Magnetic moments of NbCr3Rh2C (I-42d)

The starting structure is that of Nb4Rh2C (Fd-3m), with the Nb on one of its sites replaced by Cr.

Method
VASP relaxed the atoms and the lattice in PBE, with PBE PAW potentials (C, Cr_pv, Nb_pv, Rh_pv), a 520 eV cutoff, Gaussian smearing of 0.1 eV and 4×4×4 k-points along the computed cell's own vectors. The spins are collinear and spin–orbit coupling is left out, so no moment has an orbital part. An atom's moment is the part within a sphere round it, so the atoms' moments needn't add up to the cell's. In a test, such moments on V to Ni lay typically 0.2 to 0.4 μB from measured ordered moments. In a test, a search of spin orders like the one below ended with antiparallel spins for three in four known antiferromagnets, and with parallel ones for seven in eight ferromagnets.

Computing times, on virtual CPUs of a shared Intel Xeon server
Method | k-points | Work | Runs | Total CPU time
PBE (VASP) | 4×4×4 | 1 cell of 28 atoms, relaxed | 13 | 17 h
A total includes any relaxation, mostly from another method's geometry, and further runs for band edges, spin states, other properties or references, whose cells and meshes can differ.

The PBE formation energy is against the pure elements, each relaxed by the same method, and has no fitted corrections. In a test on known compounds, such values lay typically 0.05 eV per atom from measured enthalpies, and over 0.18 in one case of ten.

Structure
The crystal is tetragonal (I-42d). Its 28-atom cell in extended XYZ format, in Å:
28
Lattice="0 5.7458 5.695 5.695 0 5.695 5.695 5.7458 0" pbc="T T T"
C 7.105 4.309 4.258
C 4.258 7.182 4.284
C 4.284 4.309 7.132
C 7.132 7.182 7.105
Cr 5.689 5.762 3.775
Cr 5.701 5.762 7.615
Cr 5.695 3.758 5.695
Cr 5.695 7.734 5.695
Cr 3.775 5.73 5.701
Cr 7.615 5.73 5.689
Cr 8.537 8.634 10.462
Cr 8.548 8.634 6.622
Cr 8.542 10.607 8.542
Cr 8.542 6.631 8.542
Cr 10.462 8.603 8.548
Cr 6.622 8.603 8.537
Nb 1.463 4.309 4.311
Nb 4.311 1.436 4.232
Nb 4.232 4.309 1.384
Nb 1.384 1.436 1.463
Rh 10.319 6.787 6.71
Rh 6.71 10.451 6.766
Rh 6.766 6.787 10.375
Rh 10.375 10.451 10.319
Rh 3.862 7.578 7.472
Rh 7.472 3.914 7.528
Rh 7.528 7.578 3.918
Rh 3.918 3.914 3.862

Spin moments in μB, in the same order of atoms:
PBE: 0.00 0.00 0.00 0.00 1.66 1.66 1.69 −1.69 −1.66 −1.66 1.66 1.66 −1.69 1.69 −1.66 −1.66 0.00 0.00 0.00 0.00 0.03 −0.03 0.03 −0.03 −0.03 0.03 −0.03 0.03

Results
Property | Method and value
Net spin moment of the 28-atom cell | PBE gives 0.00 μB
Formation energy | PBE gives 0.083 eV/atom
Volume | PBE gives 13.31 Å³ per atom

In PBE the state given has antiparallel spins that cancel, and no gap or one of under 0.1 eV. Its spins started with sizes of 3 μB on Cr. The crystal was first relaxed from a start with parallel spins, and two other patterns of signs were then tried at that geometry. The lower lay 2 meV per atom of Cr below the first state, so it was relaxed in its turn and is the one given. The first had no atom with a moment of 0.1 μB or more, with a net moment of 0.00 μB for this cell. So small a difference leaves the true order open. The relaxation kept the symmetry of the atoms and their starting spins. Any distortions of under 0.02 Å were then averaged out. The crystal started in the space group Fd-3m and ended in I-42d. That change may belong to this one state at 0 K, and need not be seen in a sample.

As the formation energy is positive, the crystal is unstable against its elements in this method.